Relaxed structures from a DFT study of interstitial N in Ga2O3 (C2/m)

They can include metastable forms and reference structures, such as a clean host or a free molecule. Learned potentials proposed many of the starting structures, and made any amorphous part.

A periodic cell (Ga64NO96, charge -3), relaxed in r2SCAN:
161
Lattice="0 -12.1589 0 10.8679 0 5.6456 -2.7772 -6.0795 11.2817" pbc="T T T"
O -0.309 -10.697 1.267
O -0.305 -7.541 1.272
O -0.271 -4.534 1.38
O -0.268 -1.551 1.371
Ga 0.686 -12.172 1.647
Ga 0.55 -9.122 1.645
Ga 0.693 -6.066 1.649
Ga 0.741 -3.041 1.676
O 3.538 -10.647 2.235
O 3.536 -7.57 2.232
O 3.522 -4.54 2.181
O 3.525 -1.517 2.184
O 1.148 -12.181 3.425
O 1.094 -9.119 3.41
O 1.157 -6.058 3.426
O 1.199 -3.043 3.455
Ga 4.111 -10.6 4.027
Ga 4.103 -7.615 4.025
Ga 4.002 -4.544 3.956
Ga 4.005 -1.515 3.96
O 5.031 -12.197 4.207
O 5.032 -6.02 4.194
O 5.008 -3.031 4.233
O -1.068 -10.681 4.378
N 5.059 -9.105 4.399
O -1.071 -7.555 4.367
Ga 6.981 -12.199 4.527
Ga 6.983 -5.991 4.515
Ga 0.818 -13.687 4.615
Ga 0.841 -10.655 4.575
Ga 0.839 -7.581 4.578
Ga 0.815 -4.556 4.618
Ga 6.924 -3.03 4.619
Ga 6.859 -9.035 4.801
O 2.695 -13.687 5.292
O 8.906 -12.274 5.264
O 2.659 -10.673 5.278
O 8.759 -9.115 5.327
O 2.659 -7.557 5.28
O 8.909 -5.95 5.26
O 2.699 -4.548 5.294
O 8.867 -3.038 5.273
O 0.639 -12.194 5.999
O 0.623 -9.113 5.986
O 6.831 -7.117 5.959
O 0.639 -6.037 6.001
O 6.782 -4.457 5.994
O 0.646 -3.041 6.018
O 6.785 -1.655 6.005
O 6.823 -11.218 6.064
Ga 2.531 -12.146 6.696
Ga 8.551 -10.654 6.745
Ga 2.451 -9.118 6.695
Ga 8.573 -7.598 6.736
Ga 2.544 -6.091 6.695
Ga 8.678 -4.553 6.657
Ga 2.542 -3.039 6.701
Ga 8.676 -1.529 6.662
O 6.644 -9.131 6.908
O -1.698 -13.669 7.022
O 4.409 -12.118 7.042
O -1.684 -10.628 7.047
O -1.685 -7.59 7.042
O 4.436 -6.125 7.031
O -1.698 -4.546 7.015
O 4.439 -3.036 7.024
Ga 5.479 -10.539 7.241
O 4.192 -9.118 7.234
Ga 5.489 -7.709 7.238
Ga -0.701 -15.187 7.315
Ga 5.434 -13.635 7.263
Ga -0.681 -12.153 7.31
Ga -0.679 -9.108 7.325
Ga -0.685 -6.062 7.307
Ga 5.434 -4.589 7.27
O 8.345 -3.047 7.845
O 2.156 -13.682 7.854
O 8.41 -12.211 7.9
O 2.018 -10.673 7.861
O 8.813 -9.123 7.929
O 2.029 -7.561 7.862
O 8.364 -6.047 7.88
O 2.174 -4.558 7.855
O -0.209 -15.191 9.085
O 5.891 -13.675 9.06
O -0.232 -12.182 9.088
O 5.866 -10.666 9.099
O -0.176 -9.108 9.084
O 5.871 -7.567 9.096
O -0.232 -6.039 9.085
O 5.89 -4.554 9.065
Ga 2.614 -13.678 9.632
Ga 2.639 -10.634 9.583
Ga 2.645 -7.6 9.586
Ga 8.789 -6.063 9.648
Ga 2.618 -4.554 9.638
Ga 8.768 -3.045 9.614
Ga 8.805 -12.183 9.667
Ga 8.871 -9.12 9.725
O 3.623 -15.194 9.908
O 3.613 -12.16 9.916
O 3.617 -6.073 9.92
O 9.779 -4.543 9.943
O 9.783 -13.711 9.96
O 3.609 -9.119 9.972
Ga 5.534 -15.19 10.219
Ga 5.533 -12.158 10.218
Ga -0.547 -10.638 10.231
Ga 5.55 -9.116 10.184
Ga -0.547 -7.58 10.232
Ga 5.534 -6.073 10.223
Ga -0.608 -16.69 10.262
Ga -0.607 -13.692 10.262
O 1.289 -16.699 10.947
O 7.427 -15.194 10.917
O 1.29 -13.685 10.946
O 7.438 -12.164 10.938
O 1.319 -10.642 10.924
O 7.453 -9.115 10.934
O 1.322 -7.577 10.925
O 7.437 -6.066 10.935
O 5.367 -13.667 11.632
O -0.745 -12.151 11.625
O 5.386 -10.626 11.645
O -0.729 -9.111 11.624
O 5.385 -7.6 11.647
O -0.746 -6.074 11.627
O 5.367 -4.553 11.643
O -0.791 -15.193 11.66
Ga 7.256 -13.666 12.327
Ga 1.134 -12.163 12.343
Ga 7.266 -10.63 12.329
Ga 1.141 -9.107 12.308
Ga 7.265 -7.593 12.331
Ga 1.138 -6.053 12.345
Ga 7.255 -4.555 12.327
Ga 1.105 -15.189 12.398
O 3.043 -15.188 12.645
O 3.048 -12.155 12.656
O 3.03 -9.103 12.665
O 3.055 -6.051 12.668
Ga 4.035 -10.623 12.917
Ga 4.037 -7.584 12.928
Ga 4.06 -16.686 13.012
Ga 4.048 -13.681 12.988
O 6.895 -15.189 13.471
O 6.931 -12.142 13.484
O 6.932 -9.111 13.491
O 6.928 -6.079 13.485
O 4.617 -13.637 14.716
O 4.537 -10.572 14.678
O 4.535 -7.629 14.691
O 4.604 -16.711 14.752
Ga 7.284 -15.191 15.267
Ga 7.425 -12.139 15.256
Ga 7.412 -9.11 15.266
Ga 7.421 -6.083 15.26
O 8.362 -16.679 15.503
O 8.361 -13.704 15.507
O 8.435 -10.619 15.52
O 8.435 -7.601 15.517

A periodic cell (Ga64NO96, charge -1), relaxed in r2SCAN:
161
Lattice="0 -12.1589 0 10.8679 0 5.6456 -2.7772 -6.0795 11.2817" pbc="T T T"
O -0.294 -10.637 1.371
O -0.294 -7.593 1.371
O -0.287 -4.549 1.374
O -0.287 -1.522 1.374
Ga 0.703 -12.156 1.659
Ga 0.698 -9.115 1.661
Ga 0.703 -6.073 1.659
Ga 0.715 -3.035 1.663
O 3.545 -10.646 2.176
O 3.537 -7.584 2.175
O 3.547 -4.558 2.206
O 3.546 -1.515 2.207
O 1.168 -12.16 3.433
O 1.175 -9.119 3.432
O 1.167 -6.076 3.434
O 1.182 -3.039 3.438
Ga 4.013 -10.661 3.949
Ga 4.011 -7.566 3.947
Ga 4.038 -4.547 3.977
Ga 4.039 -1.525 3.976
O 5.036 -12.168 4.256
O 5.038 -6.062 4.253
O 5.033 -3.036 4.299
N 5.032 -9.112 4.368
Ga 0.819 -13.679 4.597
Ga 6.946 -12.151 4.617
Ga 0.813 -10.636 4.602
Ga 6.997 -9.115 4.572
Ga 0.813 -7.601 4.602
Ga 6.949 -6.08 4.616
Ga 0.819 -4.558 4.597
Ga 6.947 -3.037 4.598
O 2.705 -13.684 5.288
O 8.847 -12.168 5.302
O 2.675 -10.68 5.278
O 8.845 -9.12 5.291
O 2.673 -7.553 5.276
O 8.848 -6.065 5.302
O 2.704 -4.552 5.287
O 8.837 -3.038 5.295
O 4.71 -9.113 5.806
O 0.631 -12.175 5.991
O 6.806 -10.67 6.025
O 0.672 -9.117 5.992
O 6.81 -7.567 6.023
O 0.632 -6.06 5.993
O 6.776 -4.559 6.005
O 0.65 -3.038 5.998
O 6.776 -1.519 6.006
Ga 2.52 -12.155 6.691
Ga 8.656 -10.647 6.706
Ga 2.613 -9.119 6.708
Ga 8.657 -7.589 6.707
Ga 2.521 -6.081 6.692
Ga 8.667 -4.554 6.693
Ga 2.543 -3.04 6.687
Ga 8.667 -1.522 6.693
O -1.685 -13.677 7.021
O 4.432 -12.127 7.02
O -1.676 -10.624 7.023
O -1.675 -7.603 7.022
O 4.433 -6.116 7.016
O -1.686 -4.55 7.02
O 4.45 -3.042 7.036
Ga -0.684 -15.192 7.302
Ga 5.431 -13.654 7.305
Ga -0.691 -12.151 7.305
Ga 5.372 -10.542 7.28
Ga -0.651 -9.114 7.303
Ga 5.369 -7.704 7.274
Ga -0.692 -6.074 7.305
Ga 5.431 -4.59 7.304
O 2.179 -13.684 7.849
O 2.181 -4.554 7.849
O 8.332 -12.175 7.86
O 2.087 -10.659 7.858
O 4.233 -9.13 7.884
O 8.324 -9.118 7.853
O 2.098 -7.579 7.858
O 8.331 -6.06 7.86
O 8.309 -3.038 7.853
O -0.212 -15.196 9.076
O 5.912 -13.678 9.08
O -0.221 -12.163 9.078
O 5.986 -10.66 9.077
O -0.206 -9.114 9.083
O 5.979 -7.579 9.073
O -0.219 -6.07 9.077
O 5.912 -4.559 9.078
Ga 2.663 -13.663 9.619
Ga 8.784 -12.164 9.632
Ga 2.671 -10.602 9.605
Ga 8.764 -9.122 9.631
Ga 2.669 -7.627 9.611
Ga 8.784 -6.08 9.632
Ga 2.663 -4.568 9.619
Ga 8.78 -3.042 9.625
O 3.642 -15.195 9.936
O 9.779 -13.686 9.917
O 3.656 -12.139 9.896
O 9.773 -10.638 9.919
O 9.773 -7.605 9.918
O 3.657 -6.092 9.896
O 9.779 -4.556 9.917
Ga -0.571 -16.716 10.234
Ga 5.558 -15.198 10.233
Ga -0.572 -13.677 10.233
Ga 5.571 -12.145 10.23
Ga -0.564 -10.636 10.233
O 3.575 -9.115 10.241
Ga 5.537 -9.118 10.181
Ga -0.565 -7.596 10.234
Ga 5.571 -6.091 10.227
O 1.323 -16.712 10.922
O 7.445 -15.197 10.931
O 1.322 -13.678 10.922
O 7.457 -12.168 10.945
O 1.314 -10.643 10.928
O 7.438 -9.118 10.942
O 1.314 -7.586 10.93
O 7.456 -6.068 10.943
O -0.745 -15.197 11.629
O 5.388 -13.68 11.638
O -0.746 -12.158 11.627
O 5.396 -10.651 11.649
O -0.734 -9.116 11.635
O 5.399 -7.584 11.649
O -0.745 -6.075 11.628
O 5.387 -4.552 11.637
Ga 1.144 -15.194 12.315
Ga 7.275 -13.674 12.333
Ga 1.147 -12.143 12.313
Ga 7.275 -10.63 12.332
Ga 1.155 -9.116 12.328
Ga 7.277 -7.603 12.331
Ga 1.149 -6.087 12.315
Ga 7.273 -4.558 12.332
O 3.044 -15.193 12.741
O 3.056 -12.153 12.659
O 3.057 -6.077 12.657
O 3.029 -9.113 12.808
Ga 4.063 -16.722 12.953
Ga 4.068 -13.666 12.956
Ga 4.06 -10.63 12.952
Ga 4.065 -7.597 12.953
O 6.915 -15.195 13.49
O 6.929 -12.154 13.493
O 6.914 -9.116 13.499
O 6.929 -6.078 13.493
O 4.577 -16.738 14.714
O 4.582 -13.652 14.715
O 4.54 -10.641 14.732
O 4.54 -7.589 14.733
Ga 7.396 -15.199 15.263
Ga 7.391 -12.155 15.268
Ga 7.393 -9.119 15.269
Ga 7.39 -6.082 15.268
O 8.389 -16.718 15.549
O 8.388 -13.678 15.55
O 8.393 -10.636 15.552
O 8.392 -7.6 15.553

A periodic cell (Ga64NO96, charge +1, atomic moments summing to 1.6 μB), relaxed in r2SCAN:
161
Lattice="0 -12.1589 0 10.8679 0 5.6456 -2.7772 -6.0795 11.2817" pbc="T T T"
O -0.294 -10.64 1.374
O -0.285 -7.588 1.354
O -0.31 -4.538 1.363
O -0.302 -1.513 1.379
Ga 0.684 -6.052 1.647
Ga 0.704 -12.16 1.664
Ga 0.683 -9.119 1.664
Ga 0.699 -3.028 1.661
O 3.585 -10.699 2.192
O 2.969 -7.052 2.236
O 3.565 -4.518 2.163
O 3.546 -1.522 2.219
N 3.587 -8.064 2.606
O 1.182 -12.149 3.436
O 1.149 -9.097 3.439
O 1.173 -3.035 3.437
O 1.061 -6.049 3.452
Ga 4.025 -10.687 3.974
Ga 4.003 -4.585 3.95
Ga 4.041 -1.549 3.987
O 5.055 -6.087 4.245
O 5.038 -12.19 4.271
O 5.021 -3.079 4.262
O 5.129 -9.255 4.378
Ga 4.26 -7.686 4.474
Ga 0.813 -13.67 4.59
Ga 6.945 -12.179 4.615
Ga 0.809 -10.63 4.592
Ga 7.025 -9.164 4.611
Ga 0.767 -7.585 4.598
Ga 6.977 -6.074 4.6
Ga 0.783 -4.539 4.61
Ga 6.929 -3.049 4.608
O 2.702 -13.678 5.292
O 8.831 -12.167 5.306
O 2.699 -10.619 5.279
O 8.857 -9.118 5.303
O 8.835 -6.085 5.296
O 2.692 -4.579 5.276
O 8.813 -3.04 5.3
O 2.677 -7.594 5.36
O 0.649 -12.15 5.99
O 6.8 -10.662 6.019
O 0.628 -9.106 5.991
O 6.758 -7.603 6.002
O 0.627 -6.077 6.004
O 6.769 -4.571 5.997
O 0.646 -3.031 6.002
O 6.762 -1.529 6.004
Ga 2.529 -12.159 6.679
Ga 8.667 -10.654 6.712
Ga 2.494 -9.112 6.721
Ga 8.667 -7.596 6.698
Ga 2.501 -6.072 6.712
Ga 8.651 -4.55 6.7
Ga 2.531 -3.029 6.68
Ga 8.653 -1.522 6.702
O -1.692 -13.669 7.027
O 4.432 -12.144 7.021
O -1.697 -10.639 7.021
O 4.435 -9.085 7.02
O -1.707 -7.586 7.013
O 4.443 -6.1 6.993
O -1.692 -4.535 7.035
O 4.432 -3.037 7.02
Ga -0.684 -15.181 7.316
Ga 5.428 -13.67 7.31
Ga -0.686 -12.152 7.296
Ga 5.437 -10.621 7.293
Ga -0.717 -9.106 7.287
Ga -0.713 -6.068 7.303
Ga 5.429 -4.562 7.298
Ga 5.476 -7.592 7.37
O 2.165 -10.638 7.831
O 8.3 -9.116 7.848
O 8.294 -6.079 7.849
O 2.171 -4.548 7.839
O 2.167 -13.673 7.856
O 8.298 -12.166 7.865
O 2.147 -7.591 7.877
O 8.283 -3.036 7.857
O -0.199 -15.182 9.097
O 5.891 -13.672 9.086
O -0.192 -12.153 9.068
O 5.891 -10.633 9.078
O -0.227 -9.096 9.055
O 5.949 -7.593 9.119
O -0.224 -6.073 9.072
O 5.89 -4.553 9.078
Ga 2.629 -13.671 9.627
Ga 8.772 -12.158 9.636
Ga 2.687 -10.619 9.577
Ga 8.753 -9.124 9.627
Ga 2.651 -7.592 9.636
Ga 8.763 -6.069 9.626
Ga 2.678 -4.563 9.593
Ga 8.757 -3.025 9.629
O 3.621 -15.186 9.933
O 9.772 -13.675 9.922
O 3.621 -12.155 9.937
O 9.768 -10.635 9.914
O 3.659 -9.103 9.9
O 9.737 -7.6 9.918
O 3.658 -6.079 9.9
O 9.745 -4.543 9.93
Ga -0.59 -16.723 10.221
Ga 5.542 -15.191 10.243
Ga -0.584 -13.659 10.239
Ga 5.546 -12.155 10.243
Ga -0.616 -10.603 10.181
Ga -0.595 -7.589 10.225
Ga 5.556 -9.122 10.259
Ga 5.559 -6.067 10.257
O 1.325 -16.757 10.888
O 7.423 -15.183 10.937
O 7.428 -12.157 10.937
O 1.319 -10.567 10.854
O 7.43 -9.13 10.945
O 1.306 -7.592 10.931
O 7.435 -6.063 10.943
O 1.32 -13.665 11.017
O 5.361 -13.67 11.646
O -0.774 -12.083 11.565
O 5.363 -10.648 11.645
O -0.753 -9.104 11.618
O 5.382 -7.595 11.644
O -0.744 -6.072 11.628
O 5.38 -4.551 11.639
O -0.71 -15.186 11.666
Ga 1.173 -11.979 12.143
Ga 1.205 -15.356 12.222
Ga 7.261 -13.672 12.334
Ga 7.258 -10.64 12.343
Ga 1.134 -9.072 12.319
Ga 7.26 -7.591 12.338
Ga 1.146 -6.123 12.324
Ga 7.269 -4.546 12.336
O 3.047 -9.121 12.647
O 3.055 -15.223 12.68
O 2.997 -12.174 12.698
O 3.059 -6.093 12.653
Ga 4.074 -16.747 12.964
Ga 4.042 -13.684 12.955
Ga 4.034 -10.644 12.953
Ga 4.059 -7.611 12.958
O 6.899 -15.188 13.497
O 6.893 -12.161 13.496
O 6.89 -9.113 13.487
O 6.903 -6.066 13.493
O 4.565 -16.752 14.727
O 4.506 -13.696 14.731
O 4.524 -10.646 14.719
O 4.521 -7.615 14.732
Ga 7.4 -15.193 15.258
Ga 7.385 -12.156 15.261
Ga 7.351 -9.104 15.261
Ga 7.37 -6.073 15.267
O 8.357 -10.621 15.524
O 8.367 -7.594 15.546
O 8.383 -16.715 15.557
O 8.391 -13.672 15.55

A periodic cell (Ga64NO96, charge +3), relaxed in r2SCAN:
161
Lattice="0 -12.1589 0 10.8679 0 5.6456 -2.7772 -6.0795 11.2817" pbc="T T T"
Ga 0.252 -9.124 0.588
O -0.343 -7.634 1.437
O -0.275 -4.603 1.39
O -0.283 -1.501 1.384
Ga 0.685 -3.05 1.642
Ga 0.685 -12.111 1.67
Ga 0.722 -6.141 1.674
O 3.584 -7.623 2.142
O 3.54 -4.567 2.209
O 3.546 -1.5 2.176
O 3.44 -10.576 2.379
N 2.084 -10.269 2.389
O 1.817 -9.405 3.198
O 1.204 -3.056 3.407
O 1.128 -12.161 3.483
O 1.186 -6.132 3.458
Ga 4.008 -7.589 3.934
Ga 4.055 -4.565 3.978
Ga 4.024 -1.532 3.953
O 5.057 -12.175 4.224
O 5.035 -6.099 4.243
O 5.037 -3.037 4.242
Ga 4.143 -10.632 4.266
O 5.051 -9.083 4.26
Ga 0.825 -13.742 4.588
Ga 6.98 -12.181 4.577
Ga 6.956 -9.106 4.611
Ga 6.952 -6.073 4.583
Ga 0.839 -4.549 4.566
Ga 6.954 -3.045 4.581
Ga 0.683 -10.819 4.811
Ga 0.744 -7.463 4.767
O 2.656 -7.648 5.24
O 2.705 -13.672 5.277
O 8.831 -12.163 5.292
O 2.643 -10.673 5.32
O 8.915 -9.121 5.309
O 8.833 -6.092 5.302
O 2.71 -4.583 5.285
O 8.845 -3.048 5.286
O 0.61 -9.142 5.88
O 6.753 -10.634 5.977
O 6.773 -7.615 5.985
O 0.641 -6.041 6.047
O 6.782 -4.571 5.974
O 0.67 -3.058 5.972
O 6.785 -1.527 5.97
O 0.618 -12.24 6.068
Ga 2.543 -12.198 6.734
Ga 8.581 -10.683 6.729
Ga 2.533 -9.132 6.689
Ga 8.604 -7.569 6.736
Ga 2.558 -6.064 6.705
Ga 8.68 -4.568 6.678
Ga 2.559 -3.059 6.679
Ga 8.674 -1.54 6.676
O 4.455 -12.158 6.985
O -1.679 -10.645 6.954
O 10.479 -10.632 7.035
O 4.438 -9.149 6.978
O -1.669 -7.596 6.974
O 4.447 -6.101 7.002
O -1.706 -4.549 7.046
O 4.455 -3.052 7.008
O -1.72 -13.723 7.052
Ga -0.665 -15.211 7.264
Ga 5.46 -13.689 7.28
Ga -0.766 -12.186 7.324
Ga 5.456 -10.649 7.341
Ga -0.711 -9.125 7.29
Ga 5.435 -7.626 7.296
Ga -0.724 -6.068 7.328
Ga 5.458 -4.576 7.286
O 2.185 -13.71 7.84
O 2.134 -10.644 7.833
O 8.227 -9.126 7.839
O 2.149 -7.614 7.808
O 8.321 -3.055 7.833
O 8.256 -12.201 7.853
O 8.274 -6.064 7.866
O 2.179 -4.563 7.859
O -0.162 -15.208 9.029
O 5.901 -13.677 9.061
O -0.244 -12.154 9.068
O 5.949 -10.639 9.092
O -0.22 -9.127 9.053
O 5.9 -7.617 9.069
O -0.219 -6.08 9.088
O 5.902 -4.579 9.063
Ga 2.729 -13.673 9.58
Ga 8.764 -12.189 9.609
Ga 2.625 -10.637 9.609
Ga 8.748 -9.131 9.597
Ga 2.656 -7.625 9.578
Ga 8.794 -6.093 9.62
Ga 2.683 -4.569 9.619
Ga 8.797 -3.061 9.599
O 9.779 -10.646 9.849
O 3.654 -15.209 9.941
O 9.78 -13.694 9.928
O 3.66 -12.132 9.873
O 3.648 -9.135 9.879
O 9.81 -7.635 9.859
O 3.628 -6.107 9.918
O 9.796 -4.579 9.925
Ga -0.524 -16.716 10.182
Ga 5.571 -15.208 10.203
Ga -0.522 -13.674 10.157
Ga 5.556 -12.158 10.23
Ga -0.591 -10.638 10.24
Ga 5.556 -9.124 10.248
Ga -0.596 -7.621 10.227
Ga 5.552 -6.097 10.216
O 7.447 -15.212 10.888
O 1.356 -13.642 10.853
O 7.451 -12.161 10.929
O 1.296 -10.644 10.923
O 7.447 -9.115 10.931
O 1.309 -7.619 10.883
O 7.456 -6.102 10.919
O 1.351 -16.701 10.991
O -0.704 -15.195 11.531
O 5.377 -13.668 11.607
O -0.743 -12.203 11.62
O 5.389 -10.641 11.64
O -0.749 -9.119 11.617
O 5.378 -7.593 11.639
O -0.728 -6.048 11.64
O 5.381 -4.593 11.605
Ga 1.274 -15.064 12.147
Ga 1.179 -6.175 12.204
Ga 7.266 -13.671 12.26
Ga 1.146 -12.129 12.315
Ga 7.26 -10.642 12.338
Ga 1.128 -9.139 12.331
Ga 7.265 -7.601 12.336
Ga 7.278 -4.589 12.252
O 3.055 -12.165 12.648
O 3.034 -9.111 12.635
O 3.072 -15.203 12.702
O 3.016 -6.045 12.704
Ga 4.099 -16.719 12.949
Ga 4.038 -10.629 12.934
Ga 4.03 -7.59 12.933
Ga 4.086 -13.664 12.953
O 6.809 -15.212 13.356
O 6.962 -12.191 13.5
O 6.937 -9.121 13.487
O 6.956 -6.057 13.497
O 4.564 -16.703 14.73
O 4.58 -13.688 14.723
O 4.53 -10.642 14.702
O 4.538 -7.604 14.695
Ga 7.239 -15.206 15.068
Ga 7.394 -12.191 15.287
Ga 7.393 -9.124 15.26
Ga 7.396 -6.054 15.28
O 8.384 -10.659 15.543
O 8.384 -7.585 15.544
O 8.352 -16.617 15.644
O 8.347 -13.795 15.653

A periodic cell (Ga64NO96, atomic moments summing to 0.8 μB), relaxed in r2SCAN:
161
Lattice="0 -12.1589 0 10.8679 0 5.6456 -2.7772 -6.0795 11.2817" pbc="T T T"
O -0.296 -10.646 1.374
O -0.285 -7.585 1.352
O -0.3 -4.548 1.359
O -0.301 -1.518 1.374
Ga 0.72 -6.062 1.65
Ga 0.705 -12.164 1.66
Ga 0.683 -9.117 1.658
Ga 0.703 -3.035 1.654
O 3.561 -4.446 2.148
O 3.575 -10.723 2.21
O 3.549 -1.51 2.211
O 3.125 -6.844 2.334
N 3.574 -8.087 2.533
O 1.169 -12.156 3.433
O 1.124 -9.105 3.438
O 1.16 -3.036 3.434
O 1.001 -6.052 3.462
Ga 4.004 -4.631 3.92
Ga 4.046 -10.698 3.979
Ga 4.042 -1.571 3.977
O 5.043 -12.216 4.281
Ga 4.167 -7.73 4.292
O 5.043 -6.123 4.291
O 5.015 -3.104 4.263
O 5.129 -9.275 4.44
Ga 0.809 -13.675 4.585
Ga 6.945 -12.186 4.617
Ga 0.809 -10.634 4.588
Ga 7.01 -9.164 4.617
Ga 0.776 -7.588 4.601
Ga 6.952 -6.093 4.606
Ga 0.779 -4.543 4.611
Ga 6.918 -3.062 4.609
O 2.699 -13.683 5.284
O 8.833 -12.175 5.303
O 2.697 -10.629 5.275
O 8.854 -9.126 5.302
O 8.828 -6.084 5.293
O 2.688 -4.584 5.263
O 8.812 -3.044 5.295
O 2.675 -7.598 5.363
O 0.643 -12.154 5.984
O 6.809 -10.679 6.03
O 0.627 -9.114 5.991
O 6.78 -7.609 6.016
O 0.623 -6.073 6.012
O 6.771 -4.574 6.004
O 0.64 -3.031 5.999
O 6.762 -1.538 6.007
Ga 2.527 -12.159 6.674
Ga 8.67 -10.658 6.71
Ga 2.504 -9.109 6.711
Ga 8.672 -7.597 6.701
Ga 2.51 -6.076 6.7
Ga 8.66 -4.558 6.696
Ga 2.53 -3.037 6.673
Ga 8.655 -1.529 6.697
O -1.7 -13.667 7.013
O 4.431 -12.144 7.02
O -1.704 -10.631 7.011
O -1.708 -7.582 7.018
O 4.436 -6.089 7.026
O -1.698 -4.537 7.031
O 4.431 -3.035 7.018
O 4.428 -9.096 7.058
Ga -0.694 -15.179 7.308
Ga 5.425 -13.669 7.308
Ga -0.697 -12.147 7.284
Ga 5.438 -10.623 7.295
Ga -0.715 -9.103 7.284
Ga 5.463 -7.591 7.34
Ga -0.71 -6.064 7.308
Ga 5.428 -4.559 7.299
O 2.167 -13.675 7.845
O 2.161 -10.639 7.828
O 8.31 -9.123 7.85
O 2.171 -4.55 7.84
O 8.3 -12.174 7.863
O 2.143 -7.591 7.875
O 8.302 -6.078 7.854
O 8.287 -3.041 7.853
O -0.205 -12.142 9.049
O -0.209 -15.179 9.083
O 5.892 -13.669 9.083
O 5.897 -10.634 9.079
O -0.231 -9.089 9.051
O 5.937 -7.59 9.102
O -0.226 -6.063 9.076
O 5.896 -4.545 9.077
Ga 2.614 -13.667 9.625
Ga 8.766 -12.162 9.634
Ga 2.674 -10.618 9.579
Ga 8.759 -9.128 9.628
Ga 2.655 -7.585 9.628
Ga 8.778 -6.072 9.627
Ga 2.655 -4.554 9.606
Ga 8.748 -3.025 9.627
O 3.619 -15.181 9.916
O 9.765 -13.678 9.919
O 3.621 -12.152 9.921
O 9.763 -10.644 9.917
O 3.652 -9.103 9.903
O 9.735 -7.609 9.936
O 3.65 -6.067 9.907
O 9.734 -4.534 9.943
Ga -0.592 -16.709 10.231
Ga 5.534 -15.187 10.242
Ga -0.592 -13.65 10.23
Ga 5.539 -12.152 10.241
Ga -0.62 -10.599 10.178
Ga 5.553 -9.115 10.246
Ga -0.597 -7.581 10.225
Ga 5.558 -6.065 10.243
O 1.313 -16.726 10.912
O 7.416 -15.178 10.935
O 7.423 -12.155 10.934
O 1.31 -10.57 10.854
O 7.427 -9.126 10.938
O 1.31 -7.578 10.922
O 7.437 -6.063 10.934
O 1.295 -13.646 10.976
O -0.805 -12.073 11.529
O -0.756 -15.19 11.627
O 5.358 -13.666 11.642
O 5.363 -10.641 11.639
O -0.759 -9.089 11.605
O 5.385 -7.589 11.635
O -0.748 -6.071 11.625
O 5.384 -4.552 11.633
Ga 1.146 -11.993 12.166
Ga 1.161 -15.297 12.287
Ga 7.253 -13.67 12.333
Ga 7.252 -10.635 12.336
Ga 1.142 -9.052 12.301
Ga 7.261 -7.587 12.326
Ga 1.15 -6.104 12.326
Ga 7.266 -4.546 12.328
O 3.06 -9.11 12.637
O 3.071 -15.229 12.664
O 3.008 -12.163 12.679
O 3.067 -6.09 12.653
Ga 4.031 -10.642 12.95
Ga 4.076 -16.74 12.962
Ga 4.027 -13.684 12.954
Ga 4.067 -7.605 12.956
O 6.895 -15.19 13.491
O 6.889 -12.155 13.489
O 6.883 -9.106 13.478
O 6.897 -6.067 13.484
O 4.567 -16.759 14.73
O 4.508 -13.704 14.729
O 4.516 -10.656 14.72
O 4.523 -7.625 14.732
Ga 7.392 -15.193 15.256
Ga 7.374 -12.149 15.259
Ga 7.345 -9.097 15.253
Ga 7.365 -6.071 15.258
O 8.375 -16.716 15.544
O 8.378 -13.668 15.529
O 8.348 -10.613 15.506
O 8.363 -7.589 15.537
